Relaxed structures: In2Al2AsSb3

One point defect at a time was put into In2Al2AsSb3: As-on-Al antisite (site 2 of 4); As-on-In antisite (site 1 of 4). The perfect cell has 48 atoms. Its lattice was held, and the atoms relaxed.

In2Al2AsSb3 (Cm), relaxed in r2SCAN+rVV10:
{"group": "Cm", "cell": {"a": 7.614, "b": 4.396, "c": 28.954, "beta": 95.04}, "sites": [["Al", "2a", 0.0014, 0, 0.0041], ["Al", "2a", 0.1272, 0.5, 0.8815], ["Al", "2a", 0.1273, 0, 0.3818], ["Al", "2a", 0.4967, 0, 0.49], ["As", "2a", 0.3421, 0, 0.0264], ["As", "2a", 0.4682, 0, 0.4046], ["In", "2a", 0.2507, 0, 0.752], ["In", "2a", 0.2508, 0.5, 0.2524], ["In", "2a", 0.3725, 0.5, 0.6175], ["In", "2a", 0.3727, 0, 0.118], ["Sb", "2a", 0.0965, 0.5, 0.7896], ["Sb", "2a", 0.0966, 0, 0.2898], ["Sb", "2a", 0.2184, 0, 0.6551], ["Sb", "2a", 0.2185, 0.5, 0.1555], ["Sb", "2a", 0.34, 0.5, 0.5201], ["Sb", "2a", 0.4705, 0.5, 0.9114]]}

A neutral As-on-Al antisite (site 2 of 4) in In2Al2AsSb3 (Cm), 48-atom cell, spin-polarized, relaxed in r2SCAN:
48
Lattice="-6.6219 3.8231 -0.0015 -6.6224 -3.8241 -0.0007 2.2123 1.2719 28.9524" pbc="T T T"
Sb -8.916 0.049 2.515
Sb -4.328 0.05 2.515
Sb -6.622 3.723 2.515
As -6.622 -1.275 3.427
Al -2.208 -1.275 3.451
Al -4.414 2.548 3.45
Sb -2.207 -1.276 6.104
Sb -4.414 2.548 6.103
Sb -6.622 -1.276 6.183
In -11.015 1.261 7.211
In -6.621 1.298 7.21
In -2.229 1.261 7.212
Sb -11.031 1.271 10.015
Sb -6.619 1.277 10.015
Sb -2.208 1.272 10.016
In -8.825 -0.003 11.094
In -4.414 -0.002 11.095
In 0.002 0.002 11.095
Sb -8.826 -0.003 13.911
Sb -4.413 -0.003 13.912
Sb 0.003 0 13.913
Al -6.619 -1.277 14.778
Al -2.205 -1.276 14.776
Al -4.412 2.547 14.775
As -6.619 -1.277 17.243
As -2.205 -1.276 17.241
As -4.411 2.546 17.24
Al -11.034 1.271 17.902
Al -6.62 1.273 17.903
Al -2.204 1.273 17.904
Sb -11.034 1.269 20.557
Sb -6.621 1.273 20.558
Sb -2.202 1.273 20.559
In -8.827 -0.003 21.632
In -4.412 -0.003 21.622
In 0.003 -0.003 21.634
Sb -8.825 -0.002 24.438
Sb -4.411 -0.003 24.426
Sb -6.617 3.82 24.438
In -6.614 -1.276 25.505
In -2.207 -1.274 25.506
In -4.409 2.542 25.505
As -6.616 -1.277 28.16
As -2.204 -1.276 28.161
As -4.41 2.545 28.16
Al -4.41 -2.548 28.788
Al -6.614 1.27 28.787
Al -2.206 1.27 28.788

A neutral As-on-Al antisite (site 2 of 4) in In2Al2AsSb3 (Cm), 48-atom cell, spin-polarized, relaxed in PBEsol (doubtful: it relaxed to a cell whose proportions differ from the given one's by over 8%):
48
Lattice="-6.5967 3.8086 -0.0008 -6.5972 -3.8095 -0.0004 2.2017 1.2683 28.8067" pbc="T T T"
Sb -8.872 0.043 2.496
Sb -4.322 0.044 2.495
Sb -6.596 3.721 2.496
As -6.597 -1.27 3.408
Al -2.199 -1.269 3.43
Al -4.397 2.538 3.429
Sb -2.199 -1.27 6.077
Sb -4.398 2.538 6.076
Sb -6.599 -1.272 6.151
In -10.976 1.257 7.178
In -6.597 1.29 7.179
In -2.22 1.257 7.181
Sb -10.991 1.268 9.967
Sb -6.595 1.271 9.967
Sb -2.2 1.268 9.969
In -8.793 -0.001 11.046
In -4.398 -0.001 11.047
In 0.002 0.001 11.047
Sb -8.794 -0.002 13.846
Sb -4.398 -0.002 13.847
Sb 0.001 0 13.847
Al -6.596 -1.271 14.711
Al -2.198 -1.271 14.707
Al -4.396 2.538 14.707
As -6.595 -1.271 17.174
As -2.198 -1.27 17.171
As -4.396 2.537 17.171
Al -10.993 1.267 17.786
Al -6.596 1.269 17.786
Al -2.197 1.269 17.787
Sb -10.994 1.264 20.445
Sb -6.598 1.269 20.445
Sb -2.195 1.269 20.446
In -8.795 -0.002 21.523
In -4.397 -0.002 21.511
In 0.001 -0.002 21.524
Sb -8.793 -0.002 24.313
Sb -4.394 0 24.3
Sb 0.003 0 24.313
In -6.589 -1.268 25.39
In -2.2 -1.269 25.391
In -4.395 2.534 25.391
As -6.595 -1.272 28.032
As -8.792 2.537 28.032
As -4.395 2.539 28.032
Al -4.395 -2.534 28.628
Al -6.588 1.264 28.627
Al -2.202 1.265 28.627

A neutral As-on-Al antisite (site 2 of 4) in In2Al2AsSb3 (Cm), 48-atom cell, spin-polarized, relaxed in r2SCAN+rVV10:
48
Lattice="-6.5941 3.8071 0.0006 -6.5941 -3.8072 0.0003 2.1962 1.2701 28.8418" pbc="T T T"
Sb -8.876 0.049 2.505
Sb -4.312 0.049 2.503
Sb -6.594 3.71 2.505
As -6.594 -1.269 3.414
Al -2.199 -1.268 3.439
Al -4.396 2.537 3.439
Sb -2.2 -1.269 6.081
Sb -4.398 2.538 6.082
Sb -6.597 -1.27 6.16
In -10.971 1.257 7.187
In -6.596 1.292 7.187
In -2.222 1.256 7.189
Sb -10.988 1.268 9.977
Sb -6.594 1.273 9.977
Sb -2.201 1.268 9.979
In -8.791 0 11.055
In -4.399 -0.001 11.055
In 0 0.002 11.054
Sb -8.792 0 13.859
Sb -4.399 0 13.859
Sb -0.001 0.002 13.859
Al -6.595 -1.269 14.723
Al -2.199 -1.268 14.719
Al -4.397 2.538 14.72
As -6.595 -1.268 17.183
As -2.2 -1.268 17.18
As -4.397 2.538 17.18
Al -10.991 1.269 17.835
Al -6.596 1.27 17.835
Al -2.198 1.27 17.835
Sb -10.992 1.266 20.482
Sb -6.598 1.271 20.482
Sb -2.197 1.271 20.482
In -4.398 0 21.542
In -8.794 0 21.555
In -0.002 0 21.555
Sb -8.793 0.002 24.346
Sb -4.397 0.002 24.332
Sb -0.001 0.001 24.346
In -6.59 -1.265 25.411
In -2.203 -1.265 25.411
In -4.396 2.535 25.411
As -6.595 -1.267 28.055
As -2.2 -1.267 28.055
As -4.397 2.539 28.056
Al -4.397 -2.531 28.674
Al -6.591 1.268 28.674
Al -2.204 1.268 28.673

A neutral As-on-In antisite (site 1 of 4) in In2Al2AsSb3 (Cm), 48-atom cell, relaxed in r2SCAN:
48
Lattice="-6.6219 3.8231 -0.0015 -6.6224 -3.8241 -0.0007 2.2123 1.2719 28.9524" pbc="T T T"
Sb -8.82 -0.001 2.526
Sb -4.411 0.009 2.529
Sb 0 0 2.528
Al -6.61 -1.277 3.375
Al -2.21 -1.276 3.372
Al -4.41 2.562 3.375
Sb -6.575 -1.298 6.039
Sb -2.245 -1.297 6.035
Sb -4.41 2.602 6.04
As -4.41 -2.546 7.09
In -6.619 1.277 7.217
In -2.203 1.275 7.218
Sb -11.044 1.265 10.024
Sb -6.625 1.27 10.03
Sb -2.21 1.269 10.031
In -8.857 0.008 11.113
In -4.418 -0.034 11.113
In -6.605 3.83 11.119
Sb -8.82 -0.009 13.936
Sb -4.415 0.007 13.936
Sb -0.011 -0.01 13.941
Al -6.617 -1.281 14.794
Al -2.214 -1.282 14.796
Al -4.414 2.551 14.794
As -6.618 -1.28 17.262
As -2.21 -1.28 17.264
As -4.413 2.549 17.262
Al -4.414 -2.553 17.93
Al -6.621 1.271 17.92
Al -2.206 1.271 17.921
Sb -4.413 -2.552 20.583
Sb -6.619 1.272 20.574
Sb -2.204 1.272 20.576
In -8.825 -0.003 21.641
In -4.411 -0.001 21.642
In 0.001 -0.004 21.644
Sb -8.819 -0.001 24.445
Sb -4.413 0.001 24.446
Sb -6.619 3.816 24.446
In -6.616 -1.282 25.511
In -2.208 -1.275 25.514
In -4.405 2.551 25.511
As -6.614 -1.276 28.164
As -2.2 -1.275 28.168
As -4.406 2.548 28.163
Al -4.407 -2.55 28.801
Al -6.614 1.273 28.798
Al -2.199 1.275 28.801

A neutral As-on-In antisite (site 1 of 4) in In2Al2AsSb3 (Cm), 48-atom cell, relaxed in PBEsol (doubtful: it relaxed to a cell whose proportions differ from the given one's by over 8%):
48
Lattice="-6.5967 3.8086 -0.0008 -6.5972 -3.8095 -0.0004 2.2017 1.2683 28.8067" pbc="T T T"
Sb -8.783 -0.003 2.516
Sb -4.393 0.013 2.517
Sb -0.003 -0.001 2.515
Al -6.58 -1.274 3.359
Al -2.205 -1.273 3.354
Al -4.393 2.556 3.359
Sb -6.549 -1.293 6.018
Sb -2.236 -1.291 6.01
Sb -4.394 2.593 6.019
As -4.391 -2.535 7.076
In -6.594 1.273 7.179
In -2.194 1.27 7.179
Sb -11.008 1.26 9.953
Sb -6.603 1.265 9.979
Sb -2.205 1.265 9.98
In -8.825 0.009 11.059
In -4.403 -0.033 11.059
In 0.011 0.005 11.067
Sb -8.789 -0.007 13.862
Sb -4.399 0.006 13.862
Sb -0.01 -0.007 13.869
Al -6.593 -1.274 14.722
Al -2.206 -1.276 14.725
Al -4.398 2.542 14.722
As -6.595 -1.274 17.188
As -2.203 -1.274 17.191
As -4.398 2.54 17.188
Al -4.399 -2.542 17.809
Al -6.597 1.267 17.799
Al -2.199 1.268 17.8
Sb -4.397 -2.542 20.467
Sb -6.595 1.268 20.459
Sb -2.197 1.268 20.46
In -8.792 -0.002 21.532
In -4.395 0 21.532
In 0 -0.003 21.534
Sb -8.792 -0.001 24.322
Sb -4.396 -0.001 24.322
Sb -6.595 3.806 24.323
In -6.594 -1.272 25.4
In -2.197 -1.271 25.403
In -4.394 2.538 25.4
As -6.591 -1.27 28.041
As -2.193 -1.269 28.047
As -4.392 2.54 28.041
Al -4.392 -2.539 28.644
Al -6.59 1.269 28.645
Al -2.193 1.271 28.646

A neutral As-on-In antisite (site 1 of 4) in In2Al2AsSb3 (Cm), 48-atom cell, relaxed in r2SCAN+rVV10:
48
Lattice="-6.5941 3.8071 0.0006 -6.5941 -3.8072 0.0003 2.1962 1.2701 28.8418" pbc="T T T"
Sb -8.781 0 2.518
Sb -4.391 0.011 2.518
Sb 0.001 0.001 2.515
Al -6.58 -1.271 3.364
Al -2.2 -1.269 3.358
Al -4.391 2.552 3.364
Sb -6.545 -1.291 6.02
Sb -2.233 -1.289 6.011
Sb -4.391 2.592 6.02
As -4.388 -2.533 7.07
In -6.591 1.274 7.192
In -2.192 1.27 7.192
Sb -4.412 -2.547 9.983
Sb -6.603 1.265 9.992
Sb -2.207 1.264 9.992
In -8.826 0.009 11.072
In -4.406 -0.033 11.072
In 0.009 0.006 11.081
Sb -8.787 -0.007 13.881
Sb -4.4 0.009 13.881
Sb -0.015 -0.008 13.887
Al -6.593 -1.273 14.738
Al -2.21 -1.275 14.739
Al -4.4 2.543 14.738
As -6.595 -1.272 17.201
As -2.206 -1.273 17.203
As -4.4 2.54 17.201
Al -4.4 -2.54 17.861
Al -6.597 1.268 17.852
Al -2.201 1.268 17.852
Sb -4.398 -2.538 20.505
Sb -6.596 1.27 20.498
Sb -2.199 1.269 20.497
In -8.792 0 21.564
In -4.397 0.002 21.563
In -0.003 -0.001 21.564
Sb -8.792 0.002 24.353
Sb -4.397 0.002 24.353
Sb -0.001 0.001 24.353
In -6.594 -1.267 25.417
In -2.199 -1.267 25.419
In -4.396 2.54 25.417
As -6.592 -1.266 28.06
As -2.196 -1.265 28.063
As -4.394 2.542 28.06
Al -4.394 -2.534 28.686
Al -6.591 1.272 28.687
Al -2.196 1.274 28.687
